MnCrRhCo (P4/nmm)

MnCrRhCo was modelled from Fe2RhCo (Fm-3m; itself made from CoFe by substitution) by replacing Fe by Mn, then making a 1 + 1 superlattice of Mn and Cr (001) planes.

Method
The geometry is from PBEsol (VASP, 500 eV cutoff) under symmetry constraints. Single-point runs followed with rSCAN (Quantum ESPRESSO) and all-electron LDA (FLEUR). Values from the machine-learned potential PET-OMat-S follow a separate relaxation.

Computing times, on virtual CPUs of a shared server
Method | k-points | One run
PBEsol (VASP) | 10×10×7 | not given
LDA (FLEUR) | 10×10×7 | 8.1 min on 8 CPUs
rSCAN (Quantum ESPRESSO) | 10×10×7 | not given
PET-OMat-S | n/a | under 1 s on 1 CPU
One run is the wall time to compute the 8-atom cell from scratch, at fixed geometry with those k-points, plus any analysis of its bands, orbitals and charges, which differs between methods.

The density of states is a broadened average over interpolated bands, and can be 20% or more from the value at the Fermi level itself. The formation energy's elemental references include antiferromagnetic fcc Mn. The spins were started parallel, and another order may lie lower.

Properties
Property | Method and value
Formation energy (eV/atom) | PBEsol gives 0.104, PET-OMat-S gives 0.029
Spin moment per atom (μB) | PBEsol gives 1.74, rSCAN gives 1.82, LDA gives 1.68
Volume per atom (Å³) | PBEsol gives 12.28, PET-OMat-S gives 12.87
Bulk modulus (GPa) | PET-OMat-S gives 189
Density of states within 0.4 eV of E_F (states/eV per atom) | PBEsol gives 0.94, rSCAN gives 0.75, LDA gives 1.14

It has no band gap in PBEsol.

Stability
At 0 K, PET-OMat-S finds no imaginary vibration in a supercell of 64 atoms. In PBEsol it is unstable against its elements.

Structure
The crystal is tetragonal (P4/nmm). Its primitive cell in extended XYZ format, in Å:
8
Lattice="4.0883 0 0 0 4.0883 0 0 0 5.8754" pbc="T T T"
Cr 2.044 0 1.469
Cr 0 2.044 1.469
Mn 0 2.044 4.407
Mn 2.044 0 4.407
Co 2.044 2.044 0.018
Co 0 0 2.92
Rh 0 0 0.02
Rh 2.044 2.044 2.917